Relaxed structures: CuAlO2

The crystal structure of CuAlO2 was changed from R3m to P63/mmc or R-3m. The composition was held, and the atoms and the lattice relaxed within each structure's symmetry.

CuAlO2 (R3m), unstable to distortion according to a learned potential, relaxed in PW91 (SIESTA):
{"group": "R3m", "cell": {"a": 3.152, "c": 16.06}, "sites": [["Al", "3a", 0, 0, 0.0031], ["Cu", "3a", 0, 0, 0.4971], ["O", "3a", 0, 0, 0.1113], ["O", "3a", 0, 0, 0.6385]]}

CuAlO2 (P63/mmc), relaxed in PW91 (SIESTA):
{"group": "P6_3/mmc", "cell": {"a": 2.88, "c": 11.431}, "sites": [["Al", "2a", 0, 0, 0], ["Cu", "2c", "1/3", "2/3", 0.25], ["O", "4f", "1/3", "2/3", 0.0852]]}

CuAlO2 (R-3m), relaxed in PW91 (SIESTA):
{"group": "R-3m", "cell": {"a": 2.879, "c": 17.149}, "sites": [["Al", "3b", 0, 0, 0.5], ["Cu", "3a", 0, 0, 0], ["O", "6c", 0, 0, 0.1098]]}
